Relaxed structures: AlB3N4

In AlB3N4, every Al atom was replaced by Sc, In or Sb. Each began in the structure of AlB3N4, and the atoms and the lattice relaxed within its symmetry.

AlB3N4 (Pmm2), unstable to distortion according to a learned potential, relaxed in PBE+D3(BJ) (GPAW):
{"group": "Pmm2", "cell": {"a": 2.641, "b": 6.326, "c": 4.714}, "sites": [["Al", "1b", 0, 0.5, 0.1646], ["B", "1a", 0, 0, 0.4981], ["B", "1c", 0.5, 0, 0.9934], ["B", "1d", 0.5, 0.5, 0.6696], ["N", "1a", 0, 0, 0.1615], ["N", "1b", 0, 0.5, 0.8036], ["N", "1c", 0.5, 0, 0.6628], ["N", "1d", 0.5, 0.5, 0.3798]]}

ScB3N4 (Pmm2), unstable to distortion according to a learned potential, relaxed in PBE+D3(BJ) (GPAW):
{"group": "Pmm2", "cell": {"a": 2.633, "b": 5.445, "c": 5.527}, "sites": [["B", "1a", 0, 0, 0.5823], ["B", "1c", 0.5, 0, 0.9733], ["B", "1d", 0.5, 0.5, 0.665], ["N", "1a", 0, 0, 0.0876], ["N", "1b", 0, 0.5, 0.7867], ["N", "1c", 0.5, 0, 0.6742], ["N", "1d", 0.5, 0.5, 0.4051], ["Sc", "1b", 0, 0.5, 0.1592]]}

InB3N4 (Pmm2), unstable to distortion according to a learned potential, relaxed in PBE+D3(BJ) (GPAW):
{"group": "Pmm2", "cell": {"a": 2.652, "b": 6.056, "c": 5.503}, "sites": [["B", "1a", 0, 0, 0.5816], ["B", "1c", 0.5, 0, 0.9848], ["B", "1d", 0.5, 0.5, 0.6623], ["In", "1b", 0, 0.5, 0.1468], ["N", "1a", 0, 0, 0.091], ["N", "1b", 0, 0.5, 0.784], ["N", "1c", 0.5, 0, 0.6715], ["N", "1d", 0.5, 0.5, 0.4114]]}

SbB3N4 (Pmm2), unstable to distortion according to a learned potential, relaxed in PBE+D3(BJ) (GPAW):
{"group": "Pmm2", "cell": {"a": 2.663, "b": 6.341, "c": 6.081}, "sites": [["B", "1a", 0, 0, 0.7276], ["B", "1c", 0.5, 0, 0.2419], ["B", "1d", 0.5, 0.5, 0.5086], ["N", "1a", 0, 0, 0.2359], ["N", "1b", 0, 0.5, 0.6104], ["N", "1c", 0.5, 0, 0.7323], ["N", "1d", 0.5, 0.5, 0.2678], ["Sb", "1b", 0, 0.5, 0.0088]]}

ScB3N4 (Pmm2), held on the lattice of AlB3N4, relaxed in PBE+D3(BJ) (GPAW):
{"group": "Pmm2", "cell": {"a": 2.641, "b": 6.326, "c": 4.714}, "sites": [["B", "1a", 0, 0, 0.4924], ["B", "1c", 0.5, 0, 0.986], ["B", "1d", 0.5, 0.5, 0.6868], ["N", "1a", 0, 0, 0.1547], ["N", "1b", 0, 0.5, 0.7873], ["N", "1c", 0.5, 0, 0.6549], ["N", "1d", 0.5, 0.5, 0.4063], ["Sc", "1b", 0, 0.5, 0.1649]]}
